Relaxed structures: Mg2Cd2STe3

Hydrostatic pressure was applied to Mg2Cd2STe3. The atoms and the lattice relaxed at each pressure.

Mg2Cd2STe3 (Cm), relaxed in r2SCAN (our DFT code):
{"group": "Cm", "cell": {"a": 14.859, "b": 4.467, "c": 7.734, "beta": 100.41}, "sites": [["Cd", "2a", 0.0173, 0, 0.0105], ["Cd", "2a", 0.2464, 0, 0.7709], ["Mg", "2a", 0.2398, 0.5, 0.2188], ["Mg", "2a", 0.496, 0, 0.4972], ["S", "2a", 0.1931, 0, 0.073], ["Te", "2a", 0.1858, 0.5, 0.555], ["Te", "2a", 0.4306, 0.5, 0.3062], ["Te", "2a", 0.441, 0, 0.8184]]}

Mg2Cd2STe3 (Cm), relaxed in TM (VASP):
{"group": "Cm", "cell": {"a": 14.773, "b": 4.437, "c": 7.671, "beta": 100.58}, "sites": [["Cd", "2a", 0.0178, 0, 0.0115], ["Cd", "2a", 0.2463, 0, 0.7708], ["Mg", "2a", 0.2393, 0.5, 0.2178], ["Mg", "2a", 0.4959, 0, 0.4971], ["S", "2a", 0.194, 0, 0.0747], ["Te", "2a", 0.1859, 0.5, 0.5539], ["Te", "2a", 0.4299, 0.5, 0.3055], ["Te", "2a", 0.4409, 0, 0.8188]]}

Mg2Cd2STe3 (Cm), relaxed in HSEsol (our DFT code):
{"group": "Cm", "cell": {"a": 14.7, "b": 4.43, "c": 7.659, "beta": 100.38}, "sites": [["Cd", "2a", 0.0171, 0, 0.0096], ["Cd", "2a", 0.2465, 0, 0.7711], ["Mg", "2a", 0.2394, 0.5, 0.2183], ["Mg", "2a", 0.4961, 0, 0.4978], ["S", "2a", 0.1925, 0, 0.0714], ["Te", "2a", 0.1868, 0.5, 0.5567], ["Te", "2a", 0.4309, 0.5, 0.3054], ["Te", "2a", 0.4408, 0, 0.8196]]}

Mg2Cd2STe3 (Cm), relaxed in WC (SIESTA):
{"group": "Cm", "cell": {"a": 14.686, "b": 4.455, "c": 7.671, "beta": 100.39}, "sites": [["Cd", "2a", 0.018, 0, 0.0079], ["Cd", "2a", 0.2447, 0, 0.7704], ["Mg", "2a", 0.2397, 0.5, 0.2178], ["Mg", "2a", 0.4955, 0, 0.4998], ["S", "2a", 0.1927, 0, 0.0701], ["Te", "2a", 0.1875, 0.5, 0.5572], ["Te", "2a", 0.4321, 0.5, 0.3045], ["Te", "2a", 0.4397, 0, 0.8224]]}

Mg2Cd2STe3 (Cm), at 0.5 GPa, relaxed in r2SCAN (our DFT code):
{"group": "Cm", "cell": {"a": 14.805, "b": 4.451, "c": 7.702, "beta": 100.44}, "sites": [["Cd", "2a", 0.0174, 0, 0.0108], ["Cd", "2a", 0.2464, 0, 0.7709], ["Mg", "2a", 0.2396, 0.5, 0.2186], ["Mg", "2a", 0.496, 0, 0.497], ["S", "2a", 0.1933, 0, 0.0733], ["Te", "2a", 0.1858, 0.5, 0.5547], ["Te", "2a", 0.4304, 0.5, 0.3063], ["Te", "2a", 0.4411, 0, 0.8183]]}

Mg2Cd2STe3 (Cm), at 0.5 GPa, relaxed in PBEsol (our DFT code):
{"group": "Cm", "cell": {"a": 14.673, "b": 4.43, "c": 7.642, "beta": 100.42}, "sites": [["Cd", "2a", 0.0173, 0, 0.0102], ["Cd", "2a", 0.2464, 0, 0.7712], ["Mg", "2a", 0.2389, 0.5, 0.217], ["Mg", "2a", 0.4962, 0, 0.4979], ["S", "2a", 0.1927, 0, 0.0716], ["Te", "2a", 0.1872, 0.5, 0.5565], ["Te", "2a", 0.4306, 0.5, 0.3054], ["Te", "2a", 0.4407, 0, 0.8203]]}

Mg2Cd2STe3 (Cm), at 0.5 GPa, relaxed in TM (VASP):
{"group": "Cm", "cell": {"a": 14.72, "b": 4.423, "c": 7.637, "beta": 100.63}, "sites": [["Cd", "2a", 0.018, 0, 0.012], ["Cd", "2a", 0.2463, 0, 0.7707], ["Mg", "2a", 0.2391, 0.5, 0.2174], ["Mg", "2a", 0.4958, 0, 0.4971], ["S", "2a", 0.1943, 0, 0.0749], ["Te", "2a", 0.1859, 0.5, 0.5535], ["Te", "2a", 0.4297, 0.5, 0.3056], ["Te", "2a", 0.4409, 0, 0.8189]]}

Mg2Cd2STe3 (Cm), at 0.5 GPa, relaxed in HSEsol (our DFT code):
{"group": "Cm", "cell": {"a": 14.648, "b": 4.416, "c": 7.627, "beta": 100.41}, "sites": [["Cd", "2a", 0.0172, 0, 0.01], ["Cd", "2a", 0.2465, 0, 0.7711], ["Mg", "2a", 0.2392, 0.5, 0.2181], ["Mg", "2a", 0.4961, 0, 0.4976], ["S", "2a", 0.1927, 0, 0.0718], ["Te", "2a", 0.1868, 0.5, 0.5564], ["Te", "2a", 0.4307, 0.5, 0.3055], ["Te", "2a", 0.4408, 0, 0.8196]]}

Mg2Cd2STe3 (Cm), at 0.5 GPa, relaxed in HSE06 (VASP):
{"group": "Cm", "cell": {"a": 14.81, "b": 4.447, "c": 7.704, "beta": 100.4}, "sites": [["Cd", "2a", 0.0173, 0, 0.0109], ["Cd", "2a", 0.2465, 0, 0.7703], ["Mg", "2a", 0.2399, 0.5, 0.2192], ["Mg", "2a", 0.4959, 0, 0.4973], ["S", "2a", 0.1934, 0, 0.0734], ["Te", "2a", 0.1855, 0.5, 0.5541], ["Te", "2a", 0.4304, 0.5, 0.3067], ["Te", "2a", 0.4411, 0, 0.8181]]}

Mg2Cd2STe3 (Cm), at 0.5 GPa, relaxed in WC (SIESTA):
{"group": "Cm", "cell": {"a": 14.628, "b": 4.44, "c": 7.644, "beta": 100.36}, "sites": [["Cd", "2a", 0.2553, 0.5, 0.2302], ["Cd", "2a", 0.4818, 0.5, 0.9915], ["Mg", "2a", 0.0045, 0.5, 0.4999], ["Mg", "2a", 0.2604, 0, 0.7828], ["S", "2a", 0.307, 0.5, 0.9298], ["Te", "2a", 0.0602, 0.5, 0.1771], ["Te", "2a", 0.0682, 0, 0.695], ["Te", "2a", 0.3125, 0, 0.4437]]}

Mg2Cd2STe3 (Cm), at 1 GPa, relaxed in r2SCAN (our DFT code):
{"group": "Cm", "cell": {"a": 14.753, "b": 4.437, "c": 7.67, "beta": 100.48}, "sites": [["Cd", "2a", 0.0176, 0, 0.0111], ["Cd", "2a", 0.2464, 0, 0.771], ["Mg", "2a", 0.2395, 0.5, 0.2184], ["Mg", "2a", 0.4959, 0, 0.4969], ["S", "2a", 0.1935, 0, 0.0736], ["Te", "2a", 0.1858, 0.5, 0.5544], ["Te", "2a", 0.4302, 0.5, 0.3063], ["Te", "2a", 0.4411, 0, 0.8183]]}

Mg2Cd2STe3 (Cm), at 1 GPa, relaxed in PBEsol (our DFT code):
{"group": "Cm", "cell": {"a": 14.621, "b": 4.416, "c": 7.61, "beta": 100.47}, "sites": [["Cd", "2a", 0.0174, 0, 0.0106], ["Cd", "2a", 0.2464, 0, 0.7711], ["Mg", "2a", 0.2387, 0.5, 0.2167], ["Mg", "2a", 0.4962, 0, 0.4978], ["S", "2a", 0.1929, 0, 0.0719], ["Te", "2a", 0.1872, 0.5, 0.5561], ["Te", "2a", 0.4303, 0.5, 0.3056], ["Te", "2a", 0.4408, 0, 0.8203]]}

Mg2Cd2STe3 (Cm), at 1 GPa, relaxed in TM (VASP):
{"group": "Cm", "cell": {"a": 14.671, "b": 4.411, "c": 7.605, "beta": 100.7}, "sites": [["Cd", "2a", 0.0182, 0, 0.0124], ["Cd", "2a", 0.2463, 0, 0.7706], ["Mg", "2a", 0.2389, 0.5, 0.217], ["Mg", "2a", 0.4958, 0, 0.497], ["S", "2a", 0.1945, 0, 0.0752], ["Te", "2a", 0.1859, 0.5, 0.5531], ["Te", "2a", 0.4295, 0.5, 0.3057], ["Te", "2a", 0.4409, 0, 0.819]]}

Mg2Cd2STe3 (Cm), at 1 GPa, relaxed in HSEsol (our DFT code):
{"group": "Cm", "cell": {"a": 14.599, "b": 4.402, "c": 7.597, "beta": 100.45}, "sites": [["Cd", "2a", 0.0174, 0, 0.0103], ["Cd", "2a", 0.2465, 0, 0.7711], ["Mg", "2a", 0.2391, 0.5, 0.2178], ["Mg", "2a", 0.4961, 0, 0.4975], ["S", "2a", 0.1929, 0, 0.0721], ["Te", "2a", 0.1868, 0.5, 0.556], ["Te", "2a", 0.4304, 0.5, 0.3056], ["Te", "2a", 0.4408, 0, 0.8196]]}

Mg2Cd2STe3 (Cm), at 1 GPa, relaxed in HSE06 (VASP):
{"group": "Cm", "cell": {"a": 14.757, "b": 4.432, "c": 7.672, "beta": 100.43}, "sites": [["Cd", "2a", 0.0175, 0, 0.0113], ["Cd", "2a", 0.2465, 0, 0.7703], ["Mg", "2a", 0.2397, 0.5, 0.2189], ["Mg", "2a", 0.4959, 0, 0.4972], ["S", "2a", 0.1936, 0, 0.0737], ["Te", "2a", 0.1856, 0.5, 0.5537], ["Te", "2a", 0.4302, 0.5, 0.3068], ["Te", "2a", 0.4411, 0, 0.8181]]}

Mg2Cd2STe3 (Cm), at 1 GPa, relaxed in WC (SIESTA):
{"group": "Cm", "cell": {"a": 14.587, "b": 4.427, "c": 7.607, "beta": 100.44}, "sites": [["Cd", "2a", 0.0185, 0, 0.009], ["Cd", "2a", 0.2448, 0, 0.7697], ["Mg", "2a", 0.2393, 0.5, 0.2168], ["Mg", "2a", 0.4954, 0, 0.4998], ["S", "2a", 0.1933, 0, 0.0707], ["Te", "2a", 0.1873, 0.5, 0.556], ["Te", "2a", 0.4315, 0.5, 0.3049], ["Te", "2a", 0.4399, 0, 0.823]]}

Mg2Cd2STe3 (Cm), at 1.5 GPa, relaxed in r2SCAN (our DFT code):
{"group": "Cm", "cell": {"a": 14.703, "b": 4.423, "c": 7.64, "beta": 100.52}, "sites": [["Cd", "2a", 0.0178, 0, 0.0114], ["Cd", "2a", 0.2464, 0, 0.771], ["Mg", "2a", 0.2393, 0.5, 0.2181], ["Mg", "2a", 0.4959, 0, 0.4968], ["S", "2a", 0.1937, 0, 0.0739], ["Te", "2a", 0.1859, 0.5, 0.554], ["Te", "2a", 0.4299, 0.5, 0.3064], ["Te", "2a", 0.4411, 0, 0.8183]]}

Mg2Cd2STe3 (Cm), at 1.5 GPa, relaxed in PBEsol (our DFT code):
{"group": "Cm", "cell": {"a": 14.57, "b": 4.403, "c": 7.578, "beta": 100.52}, "sites": [["Cd", "2a", 0.0176, 0, 0.011], ["Cd", "2a", 0.2464, 0, 0.771], ["Mg", "2a", 0.2385, 0.5, 0.2163], ["Mg", "2a", 0.4962, 0, 0.4976], ["S", "2a", 0.1932, 0, 0.0722], ["Te", "2a", 0.1873, 0.5, 0.5557], ["Te", "2a", 0.4301, 0.5, 0.3058], ["Te", "2a", 0.4408, 0, 0.8204]]}

Mg2Cd2STe3 (Cm), at 1.5 GPa, relaxed in TM (VASP):
{"group": "Cm", "cell": {"a": 14.623, "b": 4.399, "c": 7.573, "beta": 100.77}, "sites": [["Cd", "2a", 0.0184, 0, 0.0128], ["Cd", "2a", 0.2463, 0, 0.7705], ["Mg", "2a", 0.2387, 0.5, 0.2167], ["Mg", "2a", 0.4958, 0, 0.4969], ["S", "2a", 0.1947, 0, 0.0755], ["Te", "2a", 0.1859, 0.5, 0.5527], ["Te", "2a", 0.4292, 0.5, 0.3058], ["Te", "2a", 0.441, 0, 0.8191]]}

Mg2Cd2STe3 (Cm), at 1.5 GPa, relaxed in HSEsol (our DFT code):
{"group": "Cm", "cell": {"a": 14.552, "b": 4.39, "c": 7.568, "beta": 100.49}, "sites": [["Cd", "2a", 0.0175, 0, 0.0106], ["Cd", "2a", 0.2464, 0, 0.7711], ["Mg", "2a", 0.2389, 0.5, 0.2176], ["Mg", "2a", 0.4961, 0, 0.4974], ["S", "2a", 0.1931, 0, 0.0725], ["Te", "2a", 0.1868, 0.5, 0.5556], ["Te", "2a", 0.4302, 0.5, 0.3057], ["Te", "2a", 0.4409, 0, 0.8196]]}

Mg2Cd2STe3 (Cm), at 1.5 GPa, relaxed in HSE06 (VASP):
{"group": "Cm", "cell": {"a": 14.706, "b": 4.419, "c": 7.642, "beta": 100.47}, "sites": [["Cd", "2a", 0.0176, 0, 0.0116], ["Cd", "2a", 0.2465, 0, 0.7703], ["Mg", "2a", 0.2396, 0.5, 0.2186], ["Mg", "2a", 0.4959, 0, 0.4971], ["S", "2a", 0.1938, 0, 0.074], ["Te", "2a", 0.1856, 0.5, 0.5534], ["Te", "2a", 0.43, 0.5, 0.3069], ["Te", "2a", 0.4411, 0, 0.8181]]}

Mg2Cd2STe3 (Cm), at 1.5 GPa, relaxed in WC (SIESTA):
{"group": "Cm", "cell": {"a": 14.541, "b": 4.416, "c": 7.576, "beta": 100.53}, "sites": [["Cd", "2a", 0.0186, 0, 0.0092], ["Cd", "2a", 0.2447, 0, 0.7698], ["Mg", "2a", 0.2392, 0.5, 0.2166], ["Mg", "2a", 0.4954, 0, 0.4996], ["S", "2a", 0.1936, 0, 0.0713], ["Te", "2a", 0.1874, 0.5, 0.5558], ["Te", "2a", 0.4313, 0.5, 0.3049], ["Te", "2a", 0.4399, 0, 0.8229]]}
